MoTeO4 (Cmmm)

This crystal was modelled from SnTeO4 (Cmmm; itself made from SnO2 by substitution) by replacing Sn by Mo.

Method
PBEsol: plane-wave DFT (VASP), gave the structure
PET-OMat-S: machine-learned potential, relaxed for itself
LDA: all-electron DFT (FLEUR), at the PBEsol geometry

Computing times, on virtual CPUs of a shared server
Method | k-points | One run
PBEsol (VASP) | 8×8×11 | not given
LDA (FLEUR) | 8×8×11 | 6 min on 6 CPUs
TPSS (VASP) | 8×8×11 | not given
PET-OMat-S | n/a | under 1 s on 1 CPU
One run is the wall time to compute the 6-atom cell from scratch, at fixed geometry with those k-points, plus any analysis of its bands, orbitals and charges, which differs between methods.

A machine-learned potential finds that this structure, once disturbed, distorts and gains at least 44 meV per atom. The density of states is a broadened average over interpolated bands, and can be 20% or more from the value at the Fermi level itself. PBEsol often misses the gap of magnetic compounds like this one. Bulk MoTeO4 was computed with parallel spins. At its relaxed geometry under PBEsol, the lower of two antiparallel starts ends within 15 meV per magnetic atom, so the true order is left open.

Structure
The crystal is orthorhombic (Cmmm). Its primitive cell in JSON:
{"lattice_angstrom": [[3.399, -3.4005, 0.0], [3.399, 3.4005, 0.0], [0.0, 0.0, 3.2919]], "species": ["O", "O", "O", "O", "Mo", "Te"], "fractional": [[0.2071, 0.2071, 0.5], [0.7929, 0.7929, 0.5], [0.6808, 0.3192, 0.0], [0.3192, 0.6808, 0.0], [0.5, 0.5, 0.5], [0.0, 0.0, 0.0]]}

Properties
Method | Formation energy (eV/atom) | Spin moment per atom (μB) | Volume per atom (Å³) | Density of states at E_F (states/eV per atom)
PBEsol | −1.341 | 0.33 | 12.68 | 0.28
PET-OMat-S | n/a | n/a | 13.27 | n/a
LDA | n/a | 0.30 | n/a | 0.44

It has no band gap in PBEsol, and the states at the Fermi level are mainly Mo d and O p.

Stability
At 0 K, PET-OMat-S finds it unstable, with imaginary vibration at the zone centre (down to 179i cm⁻¹).